Relaxed structures: GdRuNiSi2

A uniaxial stress strained GdRuNiSi2 along [001]. Positive strain is tensile. The atoms and the rest of the lattice relaxed, so that the only stress is the imposed one.

GdRuNiSi2 (I-4m2), +0.75% uniaxial strain along [001], spin-polarized, relaxed in PBE (VASP):
{"group": "I-4m2", "cell": {"a": 3.977, "c": 10.146}, "sites": [["Gd", "2a", 0, 0, 0], ["Ni", "2c", 0, 0.5, 0.25], ["Ru", "2d", 0, 0.5, 0.75], ["Si", "4e", 0, 0, 0.3758]]}

GdRuNiSi2 (I-4m2), +1.5% uniaxial strain along [001], spin-polarized, relaxed in PBE (VASP):
{"group": "I-4m2", "cell": {"a": 3.969, "c": 10.221}, "sites": [["Gd", "2a", 0, 0, 0], ["Ni", "2c", 0, 0.5, 0.25], ["Ru", "2d", 0, 0.5, 0.75], ["Si", "4e", 0, 0, 0.3757]]}

GdRuNiSi2 (I-4m2), +2.25% uniaxial strain along [001], spin-polarized, relaxed in PBE (VASP):
{"group": "I-4m2", "cell": {"a": 3.962, "c": 10.297}, "sites": [["Gd", "2a", 0, 0, 0], ["Ni", "2c", 0, 0.5, 0.25], ["Ru", "2d", 0, 0.5, 0.75], ["Si", "4e", 0, 0, 0.3754]]}

GdRuNiSi2 (I-4m2), +2.25% uniaxial strain along [001], other dimensions held, spin-polarized, relaxed in PBE (VASP):
{"group": "I-4m2", "cell": {"a": 3.985, "c": 10.297}, "sites": [["Gd", "2a", 0, 0, 0], ["Ni", "2c", 0, 0.5, 0.25], ["Ru", "2d", 0, 0.5, 0.75], ["Si", "4e", 0, 0, 0.3749]]}
